Relaxed structures: Mn2FeAl

In Mn2FeAl, every Al atom was replaced by Zn, In or Sn. Each began in the structure of Mn2FeAl, and the atoms and the lattice relaxed within its symmetry.

Mn2FeAl (F-43m), spin-polarized, relaxed in HSE06:
{"group": "F-43m", "cell": {"a": 6.249}, "sites": [["Al", "4d", 0.25, 0.25, 0.75], ["Fe", "4b", 0, 0, 0.5], ["Mn", "4a", 0, 0, 0], ["Mn", "4c", 0.25, 0.25, 0.25]]}

Mn2FeZn (F-43m), spin-polarized, relaxed in PBEsol (doubtful):
{"group": "F-43m", "cell": {"a": 5.677}, "sites": [["Fe", "4b", 0, 0, 0.5], ["Mn", "4a", 0, 0, 0], ["Mn", "4c", 0.25, 0.25, 0.25], ["Zn", "4d", 0.25, 0.25, 0.75]]}

Mn2FeIn (F-43m), spin-polarized, not the ground state, unstable to distortion according to a learned potential, relaxed in r2SCAN:
{"group": "F-43m", "cell": {"a": 6.313}, "sites": [["Fe", "4b", 0, 0, 0.5], ["In", "4d", 0.25, 0.25, 0.75], ["Mn", "4a", 0, 0, 0], ["Mn", "4c", 0.25, 0.25, 0.25]]}

Mn2FeIn (F-43m), held on the lattice of Mn2FeAl, spin-polarized, relaxed in r2SCAN:
{"group": "F-43m", "cell": {"a": 5.98}, "sites": [["Fe", "4b", 0, 0, 0.5], ["In", "4d", 0.25, 0.25, 0.75], ["Mn", "4a", 0, 0, 0], ["Mn", "4c", 0.25, 0.25, 0.25]]}

Mn2FeIn (F-43m), held on the lattice of Mn2FeAl, spin-polarized, relaxed in PBEsol (doubtful):
{"group": "F-43m", "cell": {"a": 5.652}, "sites": [["Fe", "4b", 0, 0, 0.5], ["In", "4d", 0.25, 0.25, 0.75], ["Mn", "4a", 0, 0, 0], ["Mn", "4c", 0.25, 0.25, 0.25]]}
